Relaxed structures: Be3Cd2Zn2Te7

The amount of As in Be3Cd2Zn2Te7 was varied, by putting it in place of one Te atom (site 1 of 7) in cells of 42 and 14 atoms. In each cell the atoms and the lattice relaxed.

Be3Cd2Zn2Te7 (R3m), relaxed in rSCAN (VASP):
{"group": "R3m", "cell": {"a": 4.263, "c": 74.236}, "sites": [["Be", "3a", 0, 0, 0.2884], ["Be", "3a", 0, 0, 0.7125], ["Be", "3a", 0, 0, 0.8578], ["Cd", "3a", 0, 0, 0.1415], ["Cd", "3a", 0, 0, 0.5721], ["Te", "3a", 0, 0, 0.1038], ["Te", "3a", 0, 0, 0.2557], ["Te", "3a", 0, 0, 0.3891], ["Te", "3a", 0, 0, 0.5343], ["Te", "3a", 0, 0, 0.6797], ["Te", "3a", 0, 0, 0.8251], ["Te", "3a", 0, 0, 0.965], ["Zn", "3a", 0, 0, 0.0005], ["Zn", "3a", 0, 0, 0.4246]]}

As substituting for Te (site 1 of 7) in Be3Cd2Zn2Te7 (R3m), 4.76% As, relaxed in PBEsol (VASP):
42
Lattice="-6.2851 -3.6287 0.0024 6.2865 -3.6312 -0.0012 2.088 1.2055 24.5293" pbc="T T T"
Te -2.097 -3.624 2.529
Te 2.1 -3.635 2.528
Te -0.009 -0.005 2.528
Be -4.19 -2.419 3.234
Be -0.003 -2.42 3.234
Be 4.189 -2.423 3.233
Te -4.198 -2.424 5.676
Te 0 -2.424 5.675
Te 4.187 -2.419 5.674
Cd -0.001 -4.842 6.968
Cd -2.098 -1.212 6.957
Cd 2.093 -1.212 6.967
Te -0.002 -4.842 9.741
Te -2.099 -1.212 9.735
Te 2.092 -1.212 9.74
Be -2.097 -3.63 10.458
Be 2.094 -3.633 10.456
Be -0.004 -0.002 10.456
Te -2.098 -3.631 12.87
Te 2.093 -3.633 12.868
Te -0.004 -0.002 12.869
Cd -4.192 -2.42 14.166
Cd -0.002 -2.421 14.164
Cd 4.189 -2.422 14.163
Te -4.195 -2.422 16.916
Te -0.005 -2.423 16.914
Te 4.186 -2.424 16.913
Zn -0.004 -4.843 17.885
Zn -2.099 -1.212 17.885
Zn 2.09 -1.213 17.884
Te -0.003 -4.845 20.484
Te -2.096 -1.21 20.484
Te 2.089 -1.211 20.483
Be -2.098 -3.631 21.195
Be 2.093 -3.632 21.194
Be -0.002 -0.001 21.294
As -0.01 -0.006 23.501
Te -2.104 -3.634 23.607
Te 2.087 -3.636 23.606
Zn 4.356 -2.523 24.401
Zn -0.006 -2.226 24.402
Zn 1.917 1.107 24.4

As substituting for Te (site 1 of 7) in Be3Cd2Zn2Te7 (R3m), 14.3% As, relaxed in PBEsol (VASP):
14
Lattice="2.0728 3.5902 0 -2.0728 3.5902 0 0 -2.3935 24.475" pbc="T T T"
Te 0 0 2.44
Be 0 4.787 3.149
Te 0 4.787 5.595
Cd 0 2.393 6.923
Te 0 2.393 9.699
Be 0 0 10.43
Te 0 0 12.846
Cd 0 4.787 14.187
Te 0 4.787 16.929
Zn 0 2.393 17.938
Te 0 2.393 20.528
Be 0 0 21.293
As 0 0 23.503
Zn 0 4.787 24.221
